NaLa2TaO6 (R3)

The starting structure is a calculated one from the Alexandria database (agm004951540).

How was it computed?
We optimised the atoms and lattice with plane-wave r2SCAN in our DFT code, keeping the symmetry. We then ran the hybrid HSE06 (our DFT code) and Hartree-Fock+SOC (our DFT code) on the result. For comparison we relaxed it with PBEsol (our DFT code).

Computing times, on virtual CPUs of a shared AMD EPYC server
Method | k-points | One run
r2SCAN (our DFT code) | 6×6×6 | 50 s on 1 CPU
PBEsol (our DFT code) | 6×6×6 | 35 s on 1 CPU
MN15-L (VASP) | 6×6×6 | not given
r2SCAN+D3(BJ)-ATM (our DFT code) | 6×6×6 | 41 s on 1 CPU
HSE06 (our DFT code) | 3×3×3 | 42 s on 1 CPU
Hartree-Fock+SOC (our DFT code) | 3×3×3 | 5.9 min on 2 CPUs
HSE06+BSE (VASP) | 5×5×5 | not given
One run is the wall time to compute the 10-atom cell from scratch, at fixed geometry with those k-points, plus any analysis of its bands, orbitals and charges, which differs between methods. The time of a method with +BSE in its name includes its semilocal bands and screening, but not the run whose gap it borrows.

Hartree-Fock is exact exchange with no correlation, and so no screening. Hartree-Fock typically makes a semiconductor's gap 5.9 eV too wide.

Where are the atoms?
{"space_group": "R3 (No. 146, hexagonal axes)", "abc_angstrom": [5.85, 5.85, 14.22], "angles": [90, 90, 120], "sites": [["O", "9b", 0.2998, 0.3837, 0.0691], ["O", "9b", 0.018, 0.4126, 0.2286], ["Na", "3a", 0, 0, 0.9972], ["La", "3a", 0, 0, 0.761], ["La", "3a", 0, 0, 0.2635], ["Ta", "3a", 0, 0, 0.4931]]}

Na has 6 O at 2.29 to 2.36 Å; La has 6 O at 2.34 to 2.67 Å; Ta has 6 O at 1.96 to 2.03 Å.

What does the calculation predict?
Property | Method and value
Band gap (eV) | r2SCAN gives 4.69, HSE06 gives 5.88, PBEsol gives 4.17, Hartree-Fock+SOC gives 14.30
Formation energy (eV/atom) | r2SCAN gives −3.316, PBEsol gives −3.098
Volume per atom (Å³) | r2SCAN gives 14.05, PBEsol gives 14.04
Mean static permittivity | r2SCAN gives 22.6, PBEsol gives 20.0
Bulk modulus (GPa) | PBEsol gives 70
Harmonic-mean hole mass (m_e) | PBEsol gives 2.26
Long-wavelength refractive index | r2SCAN gives 2.04, PBEsol gives 2.11

In r2SCAN the valence edge is mainly O p; the conduction edge is mainly Ta d and La f.

What is known of its stability?
At 0 K, r2SCAN finds no imaginary vibration at the zone centre.